Relaxed structures: CrP

In CrP, every Cr atom was replaced by V, Mn or Mo. Each began in the structure of CrP, and the atoms and the lattice relaxed within its symmetry.

CrP (Cmcm), relaxed in r2SCAN (our DFT code):
{"group": "Cmcm", "cell": {"a": 3.002, "b": 7.942, "c": 3.906}, "sites": [["Cr", "4c", 0, 0.1269, 0.25], ["P", "4c", 0, 0.4089, 0.25]]}

CrP (Cmcm), relaxed in r2SCAN+rVV10 (our DFT code):
{"group": "Cmcm", "cell": {"a": 2.993, "b": 7.937, "c": 3.894}, "sites": [["Cr", "4c", 0, 0.1271, 0.25], ["P", "4c", 0, 0.4088, 0.25]]}

CrP (Cmcm), relaxed in TM (VASP):
{"group": "Cmcm", "cell": {"a": 2.967, "b": 7.988, "c": 3.872}, "sites": [["Cr", "4c", 0, 0.1287, 0.25], ["P", "4c", 0, 0.4091, 0.25]]}

VP (Cmcm), relaxed in r2SCAN (our DFT code):
{"group": "Cmcm", "cell": {"a": 3.013, "b": 8.289, "c": 4.048}, "sites": [["P", "4c", 0, 0.4089, 0.25], ["V", "4c", 0, 0.129, 0.25]]}

VP (Cmcm), relaxed in PBEsol (our DFT code):
{"group": "Cmcm", "cell": {"a": 2.975, "b": 8.272, "c": 4.015}, "sites": [["P", "4c", 0, 0.4095, 0.25], ["V", "4c", 0, 0.1311, 0.25]]}

VP (Cmcm), relaxed in r2SCAN+rVV10 (our DFT code):
{"group": "Cmcm", "cell": {"a": 3.004, "b": 8.277, "c": 4.035}, "sites": [["P", "4c", 0, 0.409, 0.25], ["V", "4c", 0, 0.1295, 0.25]]}

VP (Cmcm), relaxed in TM (VASP):
{"group": "Cmcm", "cell": {"a": 2.976, "b": 8.319, "c": 4.016}, "sites": [["P", "4c", 0, 0.41, 0.25], ["V", "4c", 0, 0.1315, 0.25]]}

VP (Cmcm), relaxed in HSE06 (our DFT code):
{"group": "Cmcm", "cell": {"a": 2.961, "b": 8.222, "c": 4.033}, "sites": [["P", "4c", 0, 0.4106, 0.25], ["V", "4c", 0, 0.1319, 0.25]]}

MnP (Cmcm), unstable to distortion according to a learned potential, relaxed in r2SCAN+rVV10 (our DFT code):
{"group": "Cmcm", "cell": {"a": 2.928, "b": 7.833, "c": 3.922}, "sites": [["Mn", "4c", 0, 0.1131, 0.25], ["P", "4c", 0, 0.4006, 0.25]]}

MoP (Cmcm), relaxed in r2SCAN+rVV10 (our DFT code):
{"group": "Cmcm", "cell": {"a": 3.137, "b": 8.49, "c": 4.174}, "sites": [["Mo", "4c", 0, 0.1257, 0.25], ["P", "4c", 0, 0.4069, 0.25]]}

MoP (Cmcm), relaxed in TM (VASP):
{"group": "Cmcm", "cell": {"a": 3.106, "b": 8.558, "c": 4.13}, "sites": [["Mo", "4c", 0, 0.1288, 0.25], ["P", "4c", 0, 0.4082, 0.25]]}

MoP (Cmcm), held on the lattice of CrP, relaxed in r2SCAN (our DFT code):
{"group": "Cmcm", "cell": {"a": 3.002, "b": 7.942, "c": 3.907}, "sites": [["Mo", "4c", 0, 0.1349, 0.25], ["P", "4c", 0, 0.4143, 0.25]]}

MoP (Cmcm), held on the lattice of CrP, relaxed in PBEsol (our DFT code):
{"group": "Cmcm", "cell": {"a": 2.967, "b": 7.952, "c": 3.889}, "sites": [["Mo", "4c", 0, 0.1354, 0.25], ["P", "4c", 0, 0.4136, 0.25]]}

MoP (Cmcm), held on the lattice of CrP, relaxed in r2SCAN+rVV10 (our DFT code):
{"group": "Cmcm", "cell": {"a": 2.993, "b": 7.937, "c": 3.894}, "sites": [["Mo", "4c", 0, 0.1351, 0.25], ["P", "4c", 0, 0.4143, 0.25]]}

MoP (Cmcm), held on the lattice of CrP, relaxed in TM (VASP):
{"group": "Cmcm", "cell": {"a": 2.967, "b": 7.988, "c": 3.872}, "sites": [["Mo", "4c", 0, 0.1363, 0.25], ["P", "4c", 0, 0.4143, 0.25]]}

MoP (Cmcm), held on the lattice of CrP, relaxed in HSE06 (our DFT code):
{"group": "Cmcm", "cell": {"a": 2.955, "b": 7.889, "c": 3.862}, "sites": [["Mo", "4c", 0, 0.136, 0.25], ["P", "4c", 0, 0.4147, 0.25]]}
